Computed properties of YNi2Ga (P63/mmc)

The starting structure is a calculated one from the Open Quantum Materials Database.

Our DFT code relaxed the cell in r2SCAN, with our DFT code's soft PAW datasets, plane waves to 500 eV, Gaussian smearing of 0.1 eV. That geometry also served for the hybrid HSE06 (our DFT code). A copy was also relaxed with PBEsol (our DFT code).

Computing times, on virtual CPUs of a shared Intel Xeon server
Method | k-points | One run
r2SCAN (our DFT code) | 11×11×4 | 86 s on 1 CPU
PBEsol (our DFT code) | 11×11×4 | 56 s on 1 CPU
LAK (VASP) | 11×11×4 | not given
OFR2 (VASP) | 11×11×4 | not given
HSE06 (our DFT code) | 9×9×3 | 54 s on 6 CPUs
PBEsol+DMFT (w2dynamics) | 12×12×4 | not given
One run is the wall time to compute the 8-atom cell from scratch, at fixed geometry with those k-points, plus any analysis of its bands, orbitals and charges, which differs between methods. DMFT's k-points and times are for primitive cells, which can have fewer atoms, and one run covers its bands and all the iterations of its loop.

The properties listed below are for a state with no moment on Ni. The resistivity is only the part that phonons cause in a perfect, ordered crystal, by the Boltzmann equation with harmonic phonons and no thermal expansion. In tests, half of 74 compounds measured 1.1 to 2 times r2SCAN's value, or 1.2 to 2.1 times PBEsol's, in part from their defects. A quarter measured more, carbides often several times as much, and a few about a third less than was computed. The mean over directions is the inverse of the mean conductivity, and is near a polycrystal's value. HSE06 tends to make a metal's bands too wide and its moments too large, so a GGA is often nearer to measurement. The density of states is a broadened average over interpolated bands, and can be 20% or more from the value at the Fermi level itself.

Hexagonal, P63/mmc (No. 194), with a = 4.106 Å, c = 8.935 Å
Ni 4f (2/3, 1/3, 0.058)
Ga 2a (0, 0, 0)
Y 2c (1/3, 2/3, 1/4)

At 0 K, r2SCAN finds no imaginary vibration in a supercell of 256 atoms.

Property | Method and value
Formation energy (eV/atom) | r2SCAN gives −0.560, PBEsol gives −0.572
Volume per atom (Å³) | r2SCAN gives 16.31, PBEsol gives 15.90
Resistivity from phonons at 300 K (mean over directions), in μΩ cm | r2SCAN gives 15.1, PBEsol gives 14.9
Bulk modulus (GPa) | PBEsol gives 103
Density of states at E_F (states/eV per atom) | r2SCAN gives 0.56, HSE06 gives 0.40, PBEsol gives 0.58

It has no band gap in r2SCAN. It has none in HSE06 either. Dynamical mean-field theory (PBEsol+DMFT in w2dynamics; U = 8.5 eV and J = 0.93 eV on Ni d) describes the paramagnet at 600 K. Such results depend on U and J. The paramagnet is a Fermi liquid. It has a mass enhancement of 1.2 and no large unscreened d moment.